K2Fe3Ge5O14 (P-1)

The starting structure is that of K2Cu3Ge5O14 (P-1), with Cu replaced by Fe.

VASP relaxed the atoms and the lattice in PBE+U, with PBE PAW potentials (O, K_sv, Fe_pv, Ge_d), a 520 eV cutoff, Gaussian smearing of 0.05 eV, U = 5.3 eV on Fe d and 4×3×3 k-points along the computed cell's own vectors. r2SCAN was run once at that geometry, with no U, from the same starting spins. The spins are collinear and spin–orbit coupling is left out, so no moment has an orbital part. An atom's moment is the part within a sphere round it, so the atoms' moments needn't add up to the cell's. In a test, such moments on V to Ni lay typically 0.2 to 0.4 μB from measured ordered moments. In a test, a search of spin orders like the one below ended with antiparallel spins for three in four known antiferromagnets, and with parallel ones for seven in eight ferromagnets.

Computing times, on virtual CPUs of a shared Intel Xeon server
Method | k-points | Work | Runs | Total CPU time
PBE+U (VASP) | 4×3×3 | 1 cell of 24 atoms, relaxed | 12 | 29 h
r2SCAN (VASP) | 4×3×3 | 1 cell of 24 atoms, fixed geometry | 1 | 1.8 h
A total includes any relaxation, mostly from another method's geometry, and further runs for band edges, spin states, other properties or references, whose cells and meshes can differ.

The PBE+U formation energy is against the pure elements, each relaxed by the same method but with no U on Fe. It includes the fitted corrections of Wang et al. (2021) that the Materials Project uses: −0.687 eV for each O and −2.256 eV for each Fe. In a test on known compounds, such values lay typically 0.05 eV per atom from measured enthalpies, and over 0.18 in one case of ten. It doesn't show whether the crystal is stable against other compounds.

The crystal is triclinic (P-1). Its 24-atom cell in POSCAR format:
K2Fe3Ge5O14
1.0
6.151 -0.4366 -0.2429
0.8059 7.065 -0.267
2.1776 0.3792 7.5187
O K Fe Ge
14 2 3 5
Direct
0.9036 0.2304 0.4443
0.4365 0.8373 0.2251
0.2283 0.501 0.2601
0.2271 0.1649 0.1078
0.6147 0.8201 0.558
0.0524 0.1789 0.7711
0.3853 0.1799 0.442
0.0964 0.7696 0.5557
0.9476 0.8211 0.2289
0.7729 0.8351 0.8922
0.5635 0.1627 0.7749
0.7717 0.499 0.7399
0.6857 0.1302 0.0966
0.3143 0.8698 0.9034
0.7101 0.5114 0.1625
0.2898 0.4886 0.8375
0.335 0.0042 0.6623
0 0 0
0.665 0.9958 0.3377
0.172 0.7428 0.316
0.828 0.2572 0.684
0.8057 0.7438 0.6807
0.1943 0.2562 0.3193
0.5 0 0

Spin moments in μB, in the same order of atoms:
PBE+U: −0.01 −0.02 0.00 0.02 0.00 0.04 0.00 0.01 0.00 0.02 0.02 0.00 0.00 0.05 0.00 0.00 3.73 3.74 −3.73 0.00 0.01 0.00 0.00 0.00
r2SCAN: −0.01 −0.03 0.00 0.03 0.00 0.08 0.01 0.02 0.01 0.03 0.03 0.00 0.00 0.09 0.00 0.00 3.62 3.69 −3.61 0.00 0.01 0.00 0.00 −0.02

Net spin moment of the 24-atom cell: PBE+U gives 4.00 μB, r2SCAN gives 4.06 μB
Formation energy: PBE+U gives −2.000 eV/atom
Volume: PBE+U gives 13.91 Å³ per atom

In PBE+U the state given has antiparallel spins that don't cancel, and a gap at the computed k-points. Its spins started with sizes of 5 μB on Fe. The crystal was first relaxed from a start with parallel spins, and two other patterns of signs were then tried at that geometry. The lower lay 12 meV per atom of Fe below the first state, so it was relaxed in its turn and is the one given. The first had parallel spins, with a net moment of 12.00 μB for this cell. An order that wasn't tried may lie lower. The relaxation kept the symmetry of the atoms and their starting spins. Any distortions of under 0.02 Å were then averaged out.